Relaxed structures: Ca3Mg7Zn4

In Ca3Mg7Zn4, one Mg atom in 21 (3-fold site) was replaced by Cd or In. All runs used one cell of 42 atoms, in which the atoms and the lattice relaxed.

Ca3Mg7Zn4 (C2/m), relaxed in r2SCAN:
{"group": "C2/m", "cell": {"a": 16.789, "b": 4.457, "c": 10.659, "beta": 125.03}, "sites": [["Ca", "2a", 0, 0, 0], ["Ca", "4i", 0.1928, 0.5, 0.7037], ["Mg", "2c", 0, 0, 0.5], ["Mg", "4i", 0.0104, 0.5, 0.295], ["Mg", "4i", 0.1647, 0, 0.4264], ["Mg", "4i", 0.1808, 0.5, 0.0147], ["Zn", "4i", 0.1121, 0, 0.8234], ["Zn", "4i", 0.1626, 0.5, 0.2606]]}

Ca3Mg7Zn4 (C2/m), relaxed in PBEsol:
{"group": "C2/m", "cell": {"a": 16.674, "b": 4.427, "c": 10.588, "beta": 124.94}, "sites": [["Ca", "2a", 0, 0, 0], ["Ca", "4i", 0.1929, 0.5, 0.7042], ["Mg", "2c", 0, 0, 0.5], ["Mg", "4i", 0.0105, 0.5, 0.2951], ["Mg", "4i", 0.165, 0, 0.4272], ["Mg", "4i", 0.1807, 0.5, 0.0153], ["Zn", "4i", 0.1125, 0, 0.8233], ["Zn", "4i", 0.1625, 0.5, 0.2601]]}

Ca3Mg7Zn4 (C2/m), relaxed in r2SCAN+D3(BJ):
{"group": "C2/m", "cell": {"a": 16.623, "b": 4.424, "c": 10.581, "beta": 125.14}, "sites": [["Ca", "2a", 0, 0, 0], ["Ca", "4i", 0.193, 0.5, 0.7041], ["Mg", "2c", 0, 0, 0.5], ["Mg", "4i", 0.0108, 0.5, 0.2962], ["Mg", "4i", 0.1647, 0, 0.4266], ["Mg", "4i", 0.1806, 0.5, 0.0147], ["Zn", "4i", 0.1116, 0, 0.8233], ["Zn", "4i", 0.1622, 0.5, 0.2598]]}

Ca3Mg7Zn4 (C2/m), relaxed in HSE06:
{"group": "C2/m", "cell": {"a": 16.913, "b": 4.512, "c": 10.778, "beta": 125.06}, "sites": [["Ca", "2a", 0, 0, 0], ["Ca", "4i", 0.1931, 0.5, 0.7039], ["Mg", "2c", 0, 0, 0.5], ["Mg", "4i", 0.0104, 0.5, 0.297], ["Mg", "4i", 0.1639, 0, 0.4266], ["Mg", "4i", 0.1799, 0.5, 0.0136], ["Zn", "4i", 0.112, 0, 0.823], ["Zn", "4i", 0.1617, 0.5, 0.2597]]}

Cd substituting for Mg (3-fold site) in Ca3Mg7Zn4 (C2/m), 1 in 21, relaxed in r2SCAN:
42
Lattice="-6.0434 0 8.7696 8.3792 -6.6811 -0.0794 8.3792 6.6811 -0.0794" pbc="T T T"
Ca 8.377 -2.236 -0.07
Ca 8.377 2.236 -0.07
Mg 11.286 0 -0.007
Mg 2.933 -2.218 0.104
Mg 2.933 2.218 0.104
Zn 13.799 0 1.385
Zn 5.429 -2.224 1.495
Zn 5.429 2.224 1.495
Zn 9.531 -4.459 2.198
Zn 9.532 0 2.175
Zn 9.531 4.459 2.198
Mg 6.766 -4.457 2.5
Ca 11.73 -2.226 2.464
Mg 6.786 0 2.493
Ca 11.73 2.226 2.464
Mg 6.766 4.457 2.5
Ca 3.367 0 2.578
Mg 8.562 -2.231 3.641
Mg 8.562 2.231 3.641
Mg 0.176 0 3.717
Mg 13.735 0 4.213
Mg 5.359 -2.221 4.309
Mg 5.359 2.221 4.309
Mg 10.516 0 4.892
Mg 2.197 -2.198 5.008
Mg 2.197 2.198 5.008
Mg 3.944 -4.478 6.095
Ca -1.016 -2.216 6.136
Cd 3.985 0 6.059
Ca 7.351 0 6.064
Ca -1.016 2.216 6.136
Mg 3.944 4.478 6.095
Zn 1.186 -4.44 6.434
Zn 1.186 4.44 6.434
Zn 1.215 0 6.452
Zn 5.261 -2.245 7.114
Zn 5.261 2.245 7.114
Zn -3.093 0 7.199
Mg 7.761 -2.237 8.505
Mg 7.761 2.237 8.505
Mg -0.607 0 8.593
Ca 10.708 0 8.605

Cd substituting for Mg (3-fold site) in Ca3Mg7Zn4 (C2/m), 1 in 21, relaxed in PBEsol:
42
Lattice="-5.9946 0 8.712 8.3206 -6.636 -0.0727 8.3206 6.636 -0.0727" pbc="T T T"
Ca 8.32 -2.218 -0.065
Ca 8.32 2.218 -0.065
Mg 11.193 0 0.004
Mg 2.905 -2.204 0.11
Mg 2.905 2.204 0.11
Zn 13.689 0 1.384
Zn 5.383 -2.209 1.489
Zn 5.383 2.209 1.489
Zn 9.469 -4.429 2.19
Zn 9.47 0 2.17
Zn 9.469 4.429 2.19
Mg 6.722 -4.429 2.488
Ca 11.651 -2.211 2.454
Mg 6.742 0 2.481
Ca 11.651 2.211 2.454
Mg 6.722 4.429 2.488
Ca 3.346 0 2.561
Mg 8.506 -2.218 3.633
Mg 8.506 2.218 3.633
Mg 0.182 0 3.708
Mg 13.643 0 4.195
Mg 5.325 -2.201 4.287
Mg 5.325 2.201 4.287
Mg 10.448 0 4.865
Mg 2.19 -2.181 4.975
Mg 2.19 2.181 4.975
Cd 3.963 0 6.022
Ca 7.303 0 6.037
Mg 3.921 -4.447 6.058
Ca -1.005 -2.201 6.102
Ca -1.005 2.201 6.102
Mg 3.921 4.447 6.058
Zn 1.182 -4.409 6.4
Zn 1.22 0 6.426
Zn 1.182 4.409 6.4
Zn 5.233 -2.227 7.073
Zn 5.233 2.227 7.073
Zn -3.058 0 7.151
Mg 7.716 -2.223 8.452
Mg -0.591 0 8.534
Mg 7.716 2.223 8.452
Ca 10.638 0 8.562

Cd substituting for Mg (3-fold site) in Ca3Mg7Zn4 (C2/m), 1 in 21, relaxed in HSE06:
42
Lattice="-6.1013 0 8.8707 8.4489 -6.7624 -0.0876 8.4489 6.7624 -0.0876" pbc="T T T"
Ca 8.446 -2.263 -0.076
Ca 8.446 2.263 -0.076
Mg 11.372 0 -0.023
Mg 2.948 -2.246 0.093
Mg 2.948 2.246 0.093
Zn 13.908 0 1.391
Zn 5.469 -2.251 1.509
Zn 5.469 2.251 1.509
Zn 9.6 -4.512 2.207
Zn 9.599 0 2.185
Zn 9.6 4.512 2.207
Mg 6.808 -4.512 2.536
Ca 11.822 -2.253 2.48
Mg 6.823 0 2.53
Ca 11.822 2.253 2.48
Mg 6.808 4.512 2.536
Ca 3.387 0 2.6
Mg 8.613 -2.255 3.675
Mg 8.613 2.255 3.675
Mg 0.161 0 3.76
Mg 13.846 0 4.247
Mg 5.402 -2.251 4.35
Mg 5.402 2.251 4.35
Mg 10.617 0 4.935
Mg 2.225 -2.227 5.057
Mg 2.225 2.227 5.057
Mg 3.984 -4.53 6.141
Cd 4.028 0 6.105
Ca 7.414 0 6.126
Mg 3.984 4.53 6.141
Ca -1.026 -2.242 6.205
Ca -1.026 2.242 6.205
Zn 1.199 -4.493 6.51
Zn 1.23 0 6.53
Zn 1.199 4.493 6.51
Zn 5.303 -2.271 7.184
Zn 5.303 2.271 7.184
Zn -3.124 0 7.277
Mg 7.826 -2.265 8.601
Mg 7.826 2.265 8.601
Mg -0.614 0 8.696
Ca 10.79 0 8.69

In substituting for Mg (3-fold site) in Ca3Mg7Zn4 (C2/m), 1 in 21, relaxed in r2SCAN:
42
Lattice="-6.0234 0 8.7335 8.4172 -6.6643 -0.0344 8.4172 6.6643 -0.0344" pbc="T T T"
Ca 8.42 -2.226 -0.034
Ca 8.42 2.226 -0.034
Mg 2.953 -2.203 0.129
Mg 11.349 0 0.073
Mg 2.953 2.203 0.129
Zn 5.459 -2.214 1.529
Zn 13.857 0 1.451
Zn 5.459 2.214 1.529
Zn 9.585 0 2.233
Zn 9.575 -4.449 2.252
Zn 9.575 4.449 2.252
Mg 6.804 -4.448 2.524
Ca 11.792 -2.224 2.53
Mg 6.831 0 2.512
Ca 11.792 2.224 2.53
Mg 6.804 4.448 2.524
Ca 3.395 0 2.619
Mg 8.605 -2.22 3.679
Mg 0.184 0 3.715
Mg 8.605 2.22 3.679
Mg 5.407 -2.226 4.34
Mg 13.816 0 4.278
Mg 5.407 2.226 4.34
Mg 10.6 0 4.942
Mg 2.213 -2.21 4.997
Mg 2.213 2.21 4.997
Mg 3.999 -4.462 6.124
Ca -0.986 -2.206 6.118
In 4.036 0 6.099
Ca 7.433 0 6.101
Ca -0.986 2.206 6.118
Mg 3.999 4.462 6.124
Zn 1.231 -4.43 6.43
Zn 1.25 0 6.441
Zn 1.231 4.43 6.43
Zn 5.36 -2.252 7.159
Zn -3.059 0 7.174
Zn 5.36 2.252 7.159
Mg 7.85 -2.242 8.544
Mg 7.85 2.242 8.544
Mg -0.566 0 8.586
Ca 10.803 0 8.655

In substituting for Mg (3-fold site) in Ca3Mg7Zn4 (C2/m), 1 in 21, relaxed in PBEsol:
42
Lattice="-5.979 0 8.6839 8.3565 -6.6208 -0.0332 8.3565 6.6208 -0.0332" pbc="T T T"
Mg 2.926 -2.189 0.134
Mg 11.261 0 0.08
Mg 2.926 2.189 0.134
Zn 13.75 0 1.447
Zn 5.412 -2.201 1.52
Zn 5.412 2.201 1.52
Zn 9.511 -4.418 2.235
Zn 9.519 0 2.22
Zn 9.511 4.418 2.235
Mg 6.761 -4.419 2.509
Ca 11.71 -2.208 2.514
Mg 6.782 0 2.5
Ca 11.71 2.208 2.514
Mg 6.761 4.419 2.509
Ca 3.373 0 2.602
Mg 8.546 -2.205 3.667
Mg 0.189 0 3.706
Mg 8.546 2.205 3.667
Mg 5.37 -2.212 4.315
Mg 13.719 0 4.257
Mg 5.37 2.212 4.315
Mg 10.526 0 4.913
Mg 2.196 -2.198 4.963
Mg 2.196 2.198 4.963
Mg 3.968 -4.431 6.092
Ca -0.981 -2.192 6.089
In 4.005 0 6.061
Ca 7.377 0 6.071
Ca -0.981 2.192 6.089
Mg 3.968 4.431 6.092
Zn 1.218 -4.402 6.399
Zn 1.24 0 6.415
Zn 1.218 4.402 6.399
Zn 5.325 -2.234 7.117
Zn -3.031 0 7.131
Zn 5.325 2.234 7.117
Mg 7.798 -2.226 8.491
Mg -0.559 0 8.532
Mg 7.798 2.226 8.491
Ca 2.381 -2.207 8.647
Ca 10.726 0 8.608
Ca 2.381 2.207 8.647

In substituting for Mg (3-fold site) in Ca3Mg7Zn4 (C2/m), 1 in 21, relaxed in r2SCAN+D3(BJ):
42
Lattice="-5.9737 0 8.6561 8.3445 -6.6142 -0.0363 8.3445 6.6142 -0.0363" pbc="T T T"
Ca 8.347 -2.209 -0.036
Ca 8.347 2.209 -0.036
Mg 2.925 -2.186 0.129
Mg 11.25 0 0.072
Mg 2.925 2.186 0.129
Zn 13.74 0 1.433
Zn 5.414 -2.197 1.512
Zn 5.414 2.197 1.512
Zn 9.487 -4.415 2.225
Zn 9.499 0 2.207
Zn 9.487 4.415 2.225
Mg 6.742 -4.415 2.507
Ca 11.688 -2.208 2.503
Mg 6.77 0 2.494
Ca 11.688 2.208 2.503
Mg 6.742 4.415 2.507
Ca 3.362 0 2.592
Mg 8.525 -2.203 3.645
Mg 8.525 2.203 3.645
Mg 0.175 0 3.683
Mg 13.694 0 4.236
Mg 5.36 -2.209 4.3
Mg 5.36 2.209 4.3
Mg 2.195 -2.194 4.948
Mg 10.511 0 4.894
Mg 2.195 2.194 4.948
In 4.002 0 6.036
Ca 7.371 0 6.047
Mg 3.965 -4.428 6.061
Ca -0.978 -2.189 6.065
Ca -0.978 2.189 6.065
Mg 3.965 4.428 6.061
Zn 1.222 -4.396 6.374
Zn 1.238 0 6.385
Zn 1.222 4.396 6.374
Zn 5.312 -2.236 7.097
Zn -3.038 0 7.111
Zn 5.312 2.236 7.097
Mg 7.785 -2.226 8.463
Mg -0.561 0 8.507
Mg 7.785 2.226 8.463
Ca 10.707 0 8.574

In substituting for Mg (3-fold site) in Ca3Mg7Zn4 (C2/m), 1 in 21, relaxed in HSE06:
42
Lattice="-6.0775 0 8.827 8.49 -6.7417 -0.0366 8.49 6.7417 -0.0366" pbc="T T T"
Ca 8.492 -2.251 -0.034
Ca 8.492 2.251 -0.034
Mg 2.973 -2.228 0.121
Mg 11.436 0 0.066
Mg 2.973 2.228 0.121
Zn 5.502 -2.239 1.547
Zn 13.968 0 1.462
Zn 5.502 2.239 1.547
Zn 9.648 -4.5 2.268
Zn 9.658 0 2.252
Zn 9.648 4.5 2.268
Mg 6.85 -4.502 2.561
Ca 11.89 -2.251 2.555
Ca 3.42 0 2.649
Mg 6.877 0 2.551
Ca 11.89 2.251 2.555
Mg 6.85 4.502 2.561
Mg 8.659 -2.244 3.717
Mg 8.659 2.244 3.717
Mg 0.17 0 3.76
Mg 13.936 0 4.318
Mg 5.455 -2.253 4.383
Mg 5.455 2.253 4.383
Mg 2.249 -2.234 5.047
Mg 10.709 0 4.99
Mg 2.249 2.234 5.047
Mg 4.045 -4.511 6.172
Ca -0.993 -2.231 6.182
In 4.087 0 6.15
Ca 7.503 0 6.166
Ca -0.993 2.231 6.182
Mg 4.045 4.511 6.172
Zn 1.248 -4.48 6.502
Zn 1.272 0 6.518
Zn 1.248 4.48 6.502
Zn 5.407 -2.276 7.23
Zn -3.084 0 7.245
Zn 5.407 2.276 7.23
Mg 7.921 -2.271 8.641
Mg 7.921 2.271 8.641
Mg -0.569 0 8.685
Ca 10.894 0 8.742
